CoAu2Sn2 (P3m1)

This crystal was built from CoAu2In2 (P3m1; itself made from Au3In2 by substitution) by replacing In by Sn.

Method
Our DFT code relaxed the cell in PBEsol, with our DFT code's soft PAW datasets, plane waves to 420 eV, Gaussian smearing of 0.1 eV. A copy was also relaxed with the hybrid HSE06 (our DFT code) and the machine-learned potential PET-OMat-S.

Computing times, on virtual CPUs of a shared AMD EPYC server
Method | k-points | One run
PBEsol (our DFT code) | 10×10×7 | 43 s on 1 CPU
r2SCAN+SOC (VASP) | 10×10×7 | not given
OFR2 (VASP) | 10×10×7 | not given
HSEsol (our DFT code) | 8×8×6 | 96 s on 4 CPUs
HSE06 (our DFT code) | 8×8×6 | 96 s on 4 CPUs
RPA@PBEsol (VASP) | n/a | not given
PET-OMat-S | n/a | under 1 s on 1 CPU
PBEsol+DMFT (w2dynamics) | 12×12×8 | not given
One run is the wall time to compute the 5-atom cell from scratch, at fixed geometry with those k-points, plus any analysis of its bands, orbitals and charges, which differs between methods. The RPA's time for a cell covers about twenty starts of its program, on the primitive cell and several k-meshes, which count as one run. DMFT's k-points and times are for primitive cells, which can have fewer atoms, and one run covers its bands and all the iterations of its loop.

The properties listed below are for a state with no moment on Co. HSE06 tends to make a metal's bands too wide and its moments too large, so a GGA is often nearer to measurement. The density of states is a broadened average over interpolated bands, and can be 20% or more from the value at the Fermi level itself. A review of the runs doubts the formation energy from HSE06 (our DFT code), HSEsol (our DFT code) and OFR2 (VASP), as a missing or small moment may come from starting with too little spin, or none.

Properties
Formation energy (eV/atom): PBEsol gives −0.022, HSE06 gives 0.161, PET-OMat-S gives −0.011
Volume per atom (Å³): PBEsol gives 18.98, HSE06 gives 19.31, PET-OMat-S gives 20.35
Bulk modulus (GPa): PBEsol gives 114, PET-OMat-S gives 69
Density of states at E_F (states/eV per atom): PBEsol gives 0.47, HSE06 gives 0.36
Shear modulus (GPa): PBEsol gives 26, PET-OMat-S gives 17
Debye temperature from elasticity (K): PBEsol gives 184, PET-OMat-S gives 150

It has no band gap in PBEsol. It has none in HSEsol or HSE06 either. r2SCAN in our DFT code has no result, as it relaxes the crystal to another structure. Dynamical mean-field theory (PBEsol+DMFT in w2dynamics; U = 7.3 eV and J = 0.88 eV on Co d) describes the paramagnet at 600 K. Such results depend on U and J. The paramagnet is a Fermi liquid. It has a mass enhancement of 1.4 and no large unscreened d moment.

Stability
At 0 K, PBEsol finds no imaginary vibration at the zone centre, though HSE06 finds almost no stiffness against one strain. The RPA's numerical error is about 5 meV per atom in a crystal with a clear gap and 15 in one without (40 in a magnetic metal), or at times three times that, so it doesn't resolve smaller differences. Its formation energies count from magnetic elements whose own energies can be 0.1 to 0.2 eV per atom off. In RPA@PBEsol (VASP), at the PBEsol geometry and so with some strain energy, this crystal's formation energy from the elements is 0.010 eV/atom.

Structure
The crystal is trigonal (P3m1). Its primitive cell in JSON:
{"lattice_angstrom": [[4.4305, 0.0, 0.0], [-2.2152, 3.8369, 0.0], [0.0, 0.0, 5.5836]], "species": ["Co", "Sn", "Sn", "Au", "Au"], "fractional": [[0.3333, 0.6667, 0.186], [0.6667, 0.3333, 0.3075], [0.3333, 0.6667, 0.6507], [0.6667, 0.3333, 0.8139], [0.0, 0.0, 0.042]]}